Relaxed structures: BaOsF6

Films of BaOsF6 with (11-20) faces were cut to different thicknesses. Each has the bulk's composition, and bare surfaces. Indices refer to the conventional cell of the ordered crystal (R-3m). The in-plane lattice was held at the bulk's, and all atoms relaxed.

The (11-20) surface of BaOsF6 (R-3m), 3.8 Å film, spin-polarized, relaxed in HSE06:
8
Lattice="5.0044 0.0128 0 -1.4834 6.3675 0 0 0 15.6824" pbc="T T F"
F 3.529 0.971 6.515
F -0.008 5.409 6.515
Os 2.502 0.006 7.841
F 1.421 1.663 7.841
Ba -0.742 3.184 7.841
F 2.1 4.717 7.841
F 3.529 0.971 9.168
F -0.008 5.409 9.168

The (11-20) surface of BaOsF6 (R-3m), 3.8 Å film, spin-polarized, relaxed in PBEsol:
8
Lattice="4.9492 0 0 -1.4831 6.2808 0 0 0 15.6824" pbc="T T F"
F 3.53 0.934 6.509
F -0.064 5.347 6.509
Os 2.475 0 7.841
F 1.449 1.697 7.841
Ba -0.742 3.14 7.841
F 2.017 4.583 7.841
F 3.53 0.934 9.174
F -0.064 5.347 9.174

The (11-20) surface of BaOsF6 (R-3m), 3.8 Å film, spin-polarized, relaxed in r2SCAN:
8
Lattice="4.9723 -0.0045 0 -1.4957 6.3043 0 0 0 15.6824" pbc="T T F"
F 3.561 0.905 6.503
F -0.085 5.395 6.503
Os 2.486 -0.002 7.841
F 1.506 1.726 7.841
Ba -0.748 3.152 7.841
F 1.971 4.573 7.841
F 3.561 0.905 9.179
F -0.085 5.395 9.179

The (11-20) surface of BaOsF6 (R-3m), 7.5 Å film, spin-polarized, relaxed in HSE06:
16
Lattice="5.0044 0.0128 0 -1.4834 6.3675 0 0 0 19.435" pbc="T T F"
F 3.659 0.841 6.451
F -0.138 5.539 6.451
Os 2.502 0.006 7.721
F 1.615 1.764 7.731
F 1.906 4.616 7.731
Ba -0.742 3.184 7.976
F 3.664 0.756 9.113
F -0.143 5.624 9.113
F 0.598 2.441 10.322
F 2.923 3.94 10.322
Ba 0 0 11.459
F 2.647 1.433 11.704
Os 1.76 3.19 11.714
F 0.874 4.948 11.704
F 0.603 2.355 12.984
F 2.918 4.025 12.984

The (11-20) surface of BaOsF6 (R-3m), 7.5 Å film, spin-polarized, relaxed in PBEsol:
16
Lattice="4.9492 0 0 -1.4831 6.2808 0 0 0 19.435" pbc="T T F"
F 3.648 0.813 6.469
F -0.182 5.468 6.469
Os 2.475 0 7.747
F 1.608 1.772 7.751
F 1.858 4.509 7.751
Ba -0.742 3.14 7.989
F 3.649 0.738 9.14
F -0.183 5.543 9.14
F 0.558 2.402 10.295
F 2.908 3.879 10.295
Ba 0 0 11.446
F 2.6 1.369 11.684
Os 1.733 3.14 11.688
F 0.866 4.912 11.684
F 0.559 2.327 12.966
F 2.907 3.954 12.966

The (11-20) surface of BaOsF6 (R-3m), 7.5 Å film, spin-polarized, relaxed in r2SCAN:
16
Lattice="4.9723 -0.0045 0 -1.4957 6.3043 0 0 0 19.435" pbc="T T F"
F 3.661 0.804 6.463
F -0.184 5.496 6.463
Os 2.486 -0.002 7.747
F 1.64 1.783 7.753
F 1.837 4.517 7.753
Ba -0.748 3.152 7.969
F 3.661 0.724 9.148
F -0.185 5.576 9.148
F 0.563 2.424 10.287
F 2.913 3.876 10.287
Ba 0 0 11.466
F 2.585 1.365 11.682
Os 1.738 3.15 11.688
F 0.892 4.935 11.682
F 0.563 2.344 12.972
F 2.913 3.956 12.972

The (11-20) surface of BaOsF6 (R-3m), 11.3 Å film, spin-polarized, relaxed in HSE06:
24
Lattice="5.0044 0.0128 0 -1.4834 6.3675 0 0 0 23.1876" pbc="T T F"
F 3.663 0.831 6.465
F -0.142 5.549 6.465
Os 2.502 0.006 7.744
F 1.63 1.772 7.746
F 1.891 4.608 7.746
Ba -0.742 3.184 7.929
F 3.664 0.743 9.135
F -0.143 5.637 9.135
F 0.491 2.47 10.291
F 3.03 3.911 10.291
Ba 0 0 11.594
F 2.566 1.463 11.594
Os 1.76 3.19 11.594
F 0.955 4.917 11.594
F 0.491 2.47 12.896
F 3.03 3.911 12.896
F 3.664 0.743 14.053
F -0.143 5.637 14.053
Ba -0.742 3.184 15.259
Os 2.502 0.006 15.444
F 1.63 1.772 15.442
F 1.891 4.608 15.442
F 3.663 0.831 16.723
F -0.142 5.549 16.723

The (11-20) surface of BaOsF6 (R-3m), 11.3 Å film, spin-polarized, relaxed in PBEsol:
24
Lattice="4.9492 0 0 -1.4831 6.2808 0 0 0 23.1876" pbc="T T F"
F 3.65 0.799 6.468
F -0.184 5.482 6.468
Os 2.475 0 7.751
F 1.619 1.77 7.754
F 1.847 4.511 7.754
Ba -0.742 3.14 8
F 3.649 0.716 9.138
F -0.183 5.565 9.138
F 0.464 2.412 10.274
F 3.002 3.869 10.274
Ba 0 0 11.594
F 2.552 1.393 11.594
Os 1.733 3.14 11.594
F 0.914 4.888 11.594
F 0.464 2.412 12.914
F 3.002 3.869 12.914
F 3.649 0.716 14.05
F -0.183 5.565 14.05
Ba -0.742 3.14 15.188
Os 2.475 0 15.436
F 1.619 1.77 15.434
F 1.847 4.511 15.434
F 3.65 0.799 16.72
F -0.184 5.482 16.72

The (11-20) surface of BaOsF6 (R-3m), 11.3 Å film, spin-polarized, relaxed in r2SCAN:
24
Lattice="4.9723 -0.0045 0 -1.4957 6.3043 0 0 0 23.1876" pbc="T T F"
F 3.663 0.795 6.489
F -0.186 5.504 6.489
Os 2.486 -0.002 7.782
F 1.648 1.788 7.785
F 1.828 4.511 7.785
Ba -0.748 3.152 7.941
F 3.661 0.712 9.181
F -0.185 5.588 9.181
F 0.458 2.444 10.284
F 3.019 3.856 10.284
Ba 0 0 11.594
F 2.543 1.415 11.594
Os 1.738 3.15 11.594
F 0.933 4.885 11.594
F 0.458 2.444 12.904
F 3.019 3.856 12.904
F 3.661 0.712 14.006
F -0.185 5.588 14.006
Ba -0.748 3.152 15.247
Os 2.486 -0.002 15.405
F 1.648 1.788 15.403
F 1.828 4.511 15.403
F 3.663 0.795 16.699
F -0.186 5.504 16.699
